Relaxed structures: TiWAg2S4

In TiWAg2S4 at 1 GPa, every Ag atom was replaced by Na or Cu. Each began in the structure of TiWAg2S4, and the atoms and the lattice relaxed at 1 GPa within its symmetry.

TiWNa2S4 (P3m1), at 1 GPa, spin-polarized, relaxed in PBE (GPAW):
{"group": "P3m1", "cell": {"a": 3.349, "c": 15.503}, "sites": [["Na", "1a", 0, 0, 0.9659], ["Na", "1c", "2/3", "1/3", 0.4799], ["S", "1a", 0, 0, 0.1438], ["S", "1a", 0, 0, 0.3425], ["S", "1c", "2/3", "1/3", 0.6495], ["S", "1c", "2/3", "1/3", 0.8447], ["Ti", "1a", 0, 0, 0.7451], ["W", "1c", "2/3", "1/3", 0.2407]]}

TiWCu2S4 (P3m1), at 1 GPa, relaxed in PBE (GPAW):
{"group": "P3m1", "cell": {"a": 3.315, "c": 13.384}, "sites": [["Cu", "1a", 0, 0, 0.9627], ["Cu", "1c", "2/3", "1/3", 0.4719], ["S", "1a", 0, 0, 0.1287], ["S", "1a", 0, 0, 0.3625], ["S", "1c", "2/3", "1/3", 0.636], ["S", "1c", "2/3", "1/3", 0.8632], ["Ti", "1a", 0, 0, 0.7468], ["W", "1c", "2/3", "1/3", 0.2401]]}
